Computed properties of RuNiAu5Al (Pmm2)

This crystal was built from RuNiCu5Al (Pmm2; itself made from Cu3Al by substitution) by replacing Cu by Au.

We optimised the atoms and lattice with plane-wave r2SCAN in VASP, keeping the symmetry. We then ran LDA (GPAW) on the result. For comparison we relaxed it with PBEsol (VASP) and the machine-learned potential SevenNet-l3i5.

Computing times, on virtual CPUs of a shared Intel Xeon server
Method | k-points | One run
r2SCAN (VASP) | 10×8×9 | not given
PBEsol (VASP) | 10×8×9 | not given
LDA (GPAW) | 10×8×9 | 4.8 min on 6 CPUs
LAK (VASP) | 10×8×9 | not given
SevenNet-l3i5 | n/a | under 1 s on 1 CPU
One run is the wall time to compute the 8-atom cell from scratch, at fixed geometry with those k-points, plus any analysis of its bands, orbitals and charges, which differs between methods.

The properties listed below are for a state with no moment on Ni. Optical values are for the mean permittivity over polarisations, from direct transitions, broadened by 0.1 eV or more, and lack excitons, local fields and phonons. They have a k-mesh of their own (14×12×14), which can leave them a few per cent off. Free electrons have Gaussian fillings of 0.2 eV here, and an assumed damping of 0.1 eV. In tests on known metals, the reflectance of orange or red light was typically 5 points off, but up to 30 in coloured ones such as copper and gold. In tests on known crystals, the index and extinction at 193 nm were typically 0.1 off, and at times 0.6. The density of states is a broadened average over interpolated bands, and can be 20% or more from the value at the Fermi level itself.

The crystal is orthorhombic (Pmm2). Its primitive cell in extended XYZ format, in Å:
8
Lattice="4.5546 0 0 0 5.728 0 0 0 4.8264" pbc="T T T"
Al 2.277 2.864 1.689
Ni 0 0 3.265
Au 2.277 0 1.616
Au 0 1.451 0.811
Au 0 4.277 0.811
Au 2.277 1.447 3.963
Au 2.277 4.281 3.963
Ru 0 2.864 3.187

Formation energy (eV/atom): r2SCAN gives 0.075, PBEsol gives 0.039, SevenNet-l3i5 gives 0.033
Volume per atom (Å³): r2SCAN gives 15.74, PBEsol gives 15.37, SevenNet-l3i5 gives 16.26
Reflectance at 589 nm (%): r2SCAN gives 61.0, PBEsol gives 61.1
Refractive index at 589 nm: r2SCAN gives 3.09, PBEsol gives 3.07
Extinction coefficient at 193 nm: r2SCAN gives 1.76, PBEsol gives 1.77
Bulk modulus (GPa): SevenNet-l3i5 gives 155
Density of states at E_F (states/eV per atom): r2SCAN gives 0.81, PBEsol gives 0.86, LDA gives 0.88

It has no band gap in r2SCAN, and the states at the Fermi level are mainly Ru d, Ni d and Au d.

At 0 K, SevenNet-l3i5 finds a vibration that is very soft or unstable. In r2SCAN it is unstable against its elements.